Relaxed structures: FePt3

Biaxial strain was applied to FePt3 in the (001) plane. Positive strain is tensile. The atoms and the rest of the lattice relaxed, so that the only stress is the imposed one.

FePt3 (Pm-3m), spin-polarized, not the ground state, relaxed in PBEsol (VASP):
{"group": "Pm-3m", "cell": {"a": 3.856}, "sites": [["Fe", "1a", 0, 0, 0], ["Pt", "3c", 0, 0.5, 0.5]]}

FePt3 (Pm-3m), spin-polarized, not the ground state, relaxed in LDA (GPAW):
{"group": "Pm-3m", "cell": {"a": 3.823}, "sites": [["Fe", "1a", 0, 0, 0], ["Pt", "3c", 0, 0.5, 0.5]]}

FePt3 (Pm-3m), spin-polarized, not the ground state, relaxed in SCAN+rVV10 (VASP):
{"group": "Pm-3m", "cell": {"a": 3.838}, "sites": [["Fe", "1a", 0, 0, 0], ["Pt", "3c", 0, 0.5, 0.5]]}

FePt3 (Pm-3m), -1.6% biaxial strain in the (001) plane, spin-polarized, not the ground state, relaxed in LDA (GPAW):
{"group": "P4/mmm", "cell": {"a": 3.762, "c": 3.894}, "sites": [["Fe", "1a", 0, 0, 0], ["Pt", "1c", 0.5, 0.5, 0], ["Pt", "2e", 0, 0.5, 0.5]]}

FePt3 (Pm-3m), -1.6% biaxial strain in the (001) plane, spin-polarized, not the ground state, relaxed in SCAN+rVV10 (VASP):
{"group": "P4/mmm", "cell": {"a": 3.777, "c": 3.908}, "sites": [["Fe", "1a", 0, 0, 0], ["Pt", "1c", 0.5, 0.5, 0], ["Pt", "2e", 0, 0.5, 0.5]]}

FePt3 (Pm-3m), -0.8% biaxial strain in the (001) plane, spin-polarized, not the ground state, relaxed in PBEsol (VASP):
{"group": "P4/mmm", "cell": {"a": 3.825, "c": 3.892}, "sites": [["Fe", "1a", 0, 0, 0], ["Pt", "1c", 0.5, 0.5, 0], ["Pt", "2e", 0, 0.5, 0.5]]}

FePt3 (Pm-3m), -0.8% biaxial strain in the (001) plane, spin-polarized, not the ground state, relaxed in LDA (GPAW):
{"group": "P4/mmm", "cell": {"a": 3.792, "c": 3.858}, "sites": [["Fe", "1a", 0, 0, 0], ["Pt", "1c", 0.5, 0.5, 0], ["Pt", "2e", 0, 0.5, 0.5]]}

FePt3 (Pm-3m), -0.8% biaxial strain in the (001) plane, spin-polarized, not the ground state, relaxed in SCAN+rVV10 (VASP):
{"group": "P4/mmm", "cell": {"a": 3.808, "c": 3.872}, "sites": [["Fe", "1a", 0, 0, 0], ["Pt", "1c", 0.5, 0.5, 0], ["Pt", "2e", 0, 0.5, 0.5]]}

FePt3 (Pm-3m), +0.8% biaxial strain in the (001) plane, spin-polarized, not the ground state, relaxed in LDA (GPAW) (doubtful):
{"group": "P4/mmm", "cell": {"a": 3.853, "c": 3.787}, "sites": [["Fe", "1a", 0, 0, 0], ["Pt", "1c", 0.5, 0.5, 0], ["Pt", "2e", 0, 0.5, 0.5]]}

FePt3 (Pm-3m), +0.8% biaxial strain in the (001) plane, spin-polarized, not the ground state, relaxed in SCAN+rVV10 (VASP):
{"group": "P4/mmm", "cell": {"a": 3.869, "c": 3.803}, "sites": [["Fe", "1a", 0, 0, 0], ["Pt", "1c", 0.5, 0.5, 0], ["Pt", "2e", 0, 0.5, 0.5]]}

FePt3 (Pm-3m), +1.6% biaxial strain in the (001) plane, spin-polarized, not the ground state, relaxed in LDA (GPAW) (doubtful):
{"group": "P4/mmm", "cell": {"a": 3.884, "c": 3.75}, "sites": [["Fe", "1a", 0, 0, 0], ["Pt", "1c", 0.5, 0.5, 0], ["Pt", "2e", 0, 0.5, 0.5]]}

FePt3 (Pm-3m), +1.6% biaxial strain in the (001) plane, spin-polarized, not the ground state, relaxed in SCAN+rVV10 (VASP):
{"group": "P4/mmm", "cell": {"a": 3.9, "c": 3.764}, "sites": [["Fe", "1a", 0, 0, 0], ["Pt", "1c", 0.5, 0.5, 0], ["Pt", "2e", 0, 0.5, 0.5]]}

FePt3 (Pm-3m), +1.6% biaxial strain in the (001) plane, other dimensions held, spin-polarized, not the ground state, relaxed in LDA (GPAW) (doubtful):
{"group": "P4/mmm", "cell": {"a": 3.884, "c": 3.823}, "sites": [["Fe", "1a", 0, 0, 0], ["Pt", "1c", 0.5, 0.5, 0], ["Pt", "2e", 0, 0.5, 0.5]]}

FePt3 (Pm-3m), +1.6% biaxial strain in the (001) plane, other dimensions held, spin-polarized, not the ground state, relaxed in SCAN+rVV10 (VASP):
{"group": "P4/mmm", "cell": {"a": 3.9, "c": 3.838}, "sites": [["Fe", "1a", 0, 0, 0], ["Pt", "1c", 0.5, 0.5, 0], ["Pt", "2e", 0, 0.5, 0.5]]}
